Relaxed structures: Al3SbTe2

In Al3SbTe2, a fraction x of the Sb atoms was replaced by As. Every composition used one cell of 12 atoms with 2 of these sites, and the atoms and the lattice relaxed.

Al3SbTe2 (C2/m), relaxed in PBEsol (our DFT code):
{"group": "C2/m", "cell": {"a": 7.016, "b": 12.209, "c": 4.071, "beta": 125.22}, "sites": [["Al", "2a", 0, 0, 0], ["Al", "4g", 0, 0.3409, 0], ["Sb", "2d", 0, 0.5, 0.5], ["Te", "4h", 0, 0.1699, 0.5]]}

Al3SbTe2 (C2/m), relaxed in BEEF-vdW (VASP):
{"group": "C2/m", "cell": {"a": 7.137, "b": 12.421, "c": 4.142, "beta": 125.27}, "sites": [["Al", "2a", 0, 0, 0], ["Al", "4g", 0, 0.3413, 0], ["Sb", "2d", 0, 0.5, 0.5], ["Te", "4h", 0, 0.17, 0.5]]}

Al3SbTe2 (C2/m), relaxed in r2SCAN (our DFT code):
{"group": "C2/m", "cell": {"a": 7.076, "b": 12.33, "c": 4.106, "beta": 125.3}, "sites": [["Al", "2a", 0, 0, 0], ["Al", "4g", 0, 0.3418, 0], ["Sb", "2d", 0, 0.5, 0.5], ["Te", "4h", 0, 0.1698, 0.5]]}

Al3SbTe2 (C2/m), relaxed in HSE06 (our DFT code):
{"group": "C2/m", "cell": {"a": 7.04, "b": 12.265, "c": 4.085, "beta": 125.25}, "sites": [["Al", "2a", 0, 0, 0], ["Al", "4g", 0, 0.3414, 0], ["Sb", "2d", 0, 0.5, 0.5], ["Te", "4h", 0, 0.1703, 0.5]]}

Al3SbTe2 (C2/m), relaxed in HISS (our DFT code):
{"group": "C2/m", "cell": {"a": 7.027, "b": 12.252, "c": 4.077, "beta": 125.27}, "sites": [["Al", "2a", 0, 0, 0], ["Al", "4g", 0, 0.3418, 0], ["Sb", "2d", 0, 0.5, 0.5], ["Te", "4h", 0, 0.1703, 0.5]]}

Al6SbAsTe4 (C2/m), relaxed in BEEF-vdW (VASP):
{"group": "C2/m", "cell": {"a": 7.045, "b": 12.311, "c": 7.043, "beta": 109.09}, "sites": [["Al", "4i", 0.2358, 0, 0.2496], ["Al", "8j", 0.2363, 0.1502, 0.7384], ["As", "2c", 0, 0, 0.5], ["Sb", "2b", 0, 0.5, 0], ["Te", "4g", 0, 0.1695, 0], ["Te", "4h", 0, 0.3299, 0.5]]}

Al6SbAsTe4 (C2/m), relaxed in r2SCAN (our DFT code):
{"group": "C2/m", "cell": {"a": 6.986, "b": 12.224, "c": 6.981, "beta": 109.14}, "sites": [["Al", "4i", 0.237, 0, 0.2505], ["Al", "8j", 0.2369, 0.1499, 0.7389], ["As", "2c", 0, 0, 0.5], ["Sb", "2b", 0, 0.5, 0], ["Te", "4g", 0, 0.1688, 0], ["Te", "4h", 0, 0.3299, 0.5]]}

Al6SbAsTe4 (C2/m), relaxed in HSE06 (our DFT code):
{"group": "C2/m", "cell": {"a": 6.949, "b": 12.168, "c": 6.948, "beta": 109.14}, "sites": [["Al", "4i", 0.2364, 0, 0.2503], ["Al", "8j", 0.2369, 0.1503, 0.739], ["As", "2c", 0, 0, 0.5], ["Sb", "2b", 0, 0.5, 0], ["Te", "4g", 0, 0.1698, 0], ["Te", "4h", 0, 0.3297, 0.5]]}

Al6SbAsTe4 (C2/m), relaxed in HISS (our DFT code):
{"group": "C2/m", "cell": {"a": 6.936, "b": 12.153, "c": 6.931, "beta": 109.1}, "sites": [["Al", "4i", 0.2363, 0, 0.2497], ["Al", "8j", 0.2367, 0.1498, 0.7387], ["As", "2c", 0, 0, 0.5], ["Sb", "2b", 0, 0.5, 0], ["Te", "4g", 0, 0.169, 0], ["Te", "4h", 0, 0.3295, 0.5]]}

Al3AsTe2 (C2/m), relaxed in PBEsol (our DFT code):
{"group": "C2/m", "cell": {"a": 6.822, "b": 12.016, "c": 3.938, "beta": 125.06}, "sites": [["Al", "2a", 0, 0, 0], ["Al", "4g", 0, 0.3562, 0], ["As", "2d", 0, 0.5, 0.5], ["Te", "4h", 0, 0.1709, 0.5]]}

Al3AsTe2 (C2/m), relaxed in BEEF-vdW (VASP):
{"group": "C2/m", "cell": {"a": 6.936, "b": 12.209, "c": 4.006, "beta": 125.18}, "sites": [["Al", "2a", 0, 0, 0], ["Al", "4g", 0, 0.3572, 0], ["As", "2d", 0, 0.5, 0.5], ["Te", "4h", 0, 0.1695, 0.5]]}

Al3AsTe2 (C2/m), relaxed in r2SCAN (our DFT code):
{"group": "C2/m", "cell": {"a": 6.878, "b": 12.118, "c": 3.967, "beta": 125.13}, "sites": [["Al", "2a", 0, 0, 0], ["Al", "4g", 0, 0.3572, 0], ["As", "2d", 0, 0.5, 0.5], ["Te", "4h", 0, 0.1691, 0.5]]}

Al3AsTe2 (C2/m), relaxed in HSE06 (our DFT code):
{"group": "C2/m", "cell": {"a": 6.842, "b": 12.071, "c": 3.949, "beta": 125.13}, "sites": [["Al", "2a", 0, 0, 0], ["Al", "4g", 0, 0.3568, 0], ["As", "2d", 0, 0.5, 0.5], ["Te", "4h", 0, 0.1699, 0.5]]}

Al3AsTe2 (C2/m), relaxed in HISS (our DFT code):
{"group": "C2/m", "cell": {"a": 6.827, "b": 12.054, "c": 3.94, "beta": 125.12}, "sites": [["Al", "2a", 0, 0, 0], ["Al", "4g", 0, 0.3573, 0], ["As", "2d", 0, 0.5, 0.5], ["Te", "4h", 0, 0.1692, 0.5]]}
